Crystal record: CuCd2Zn3O6 (R3)

CuCd2Zn3O6 was derived from MgCd2Zn3O6 (R3; itself made from CdZnO2 by substitution) by replacing Mg by Cu.

Method
We optimised the atoms and lattice with plane-wave r2SCAN, keeping the symmetry. For comparison we relaxed it with PBEsol.

Computing times, on virtual CPUs of a shared AMD EPYC server
Method | k-points | One run
r2SCAN | 7×7×7 | 2.2 min on 2 CPUs
PBEsol | 7×7×7 | 2.4 min on 1 CPU
r2SCAN (second run) | 7×7×7 | 2.4 min on 1 CPU
PBEsol+DMFT (w2dynamics) | 8×8×8 | not given
One run is the wall time to compute the 12-atom cell from scratch, at fixed geometry with those k-points, plus any analysis of its bands, orbitals and charges, which differs between methods. DMFT's k-points and times are for primitive cells, which can have fewer atoms, and one run covers its bands and all the iterations of its loop.

r2SCAN tends to overstate a metal's moments. r2SCAN often misses the gap of magnetic compounds like this one. Bulk CuCd2Zn3O6 was computed with parallel spins. At its relaxed geometry under PBEsol, the lower of two antiparallel starts ends within 15 meV per magnetic atom, so the true order is left open.

Structure
data_CuCd2Zn3O6
_symmetry_space_group_name_H-M 'R3'
_symmetry_Int_Tables_number 146
_cell_length_a 5.753
_cell_length_b 5.753
_cell_length_c 16.42
_cell_angle_alpha 90
_cell_angle_beta 90
_cell_angle_gamma 120
loop_
_atom_site_label
_atom_site_fract_x
_atom_site_fract_y
_atom_site_fract_z
O1 0 0 0.3721
O2 0.0382 0.3579 0.2137
O3 0 0 0.0241
O4 0 0 0.707
Cu1 0 0 0.4949
Zn1 0.0137 0.3366 0.3326
Cd1 0 0 0.1574
Cd2 0 0 0.8416

Properties
Formation energy (eV/atom): r2SCAN gives −1.234, PBEsol gives −1.078
Spin moment per atom (μB): r2SCAN gives 0.08, PBEsol gives 0.08
Volume per atom (Å³): r2SCAN gives 13.07, PBEsol gives 12.97

It has no band gap in r2SCAN, and the states at the Fermi level are mainly Cu d and O p. The hybrid HISS in a DFT program has no result, as its electronic state failed the program's own checks. The hybrid HSE06 in a DFT program has no result, as its electronic state failed the program's own checks. Dynamical mean-field theory (PBEsol+DMFT in w2dynamics; U = 9.4 eV and J = 0.98 eV on Cu d; a static U of 8 eV on O p) describes the paramagnet at 600 K. Such results depend on U and J, and a gap is typically 0.6 eV off. The paramagnet is an insulator, whose gap is set by a wide band with few states. It has a gap of about 2.1 eV and unscreened d moments of up to 0.9 μB.

Stability
At 0 K, r2SCAN finds it unstable, with imaginary vibration at the zone centre (down to 1332i cm⁻¹), though PBEsol finds no imaginary vibration at the zone centre.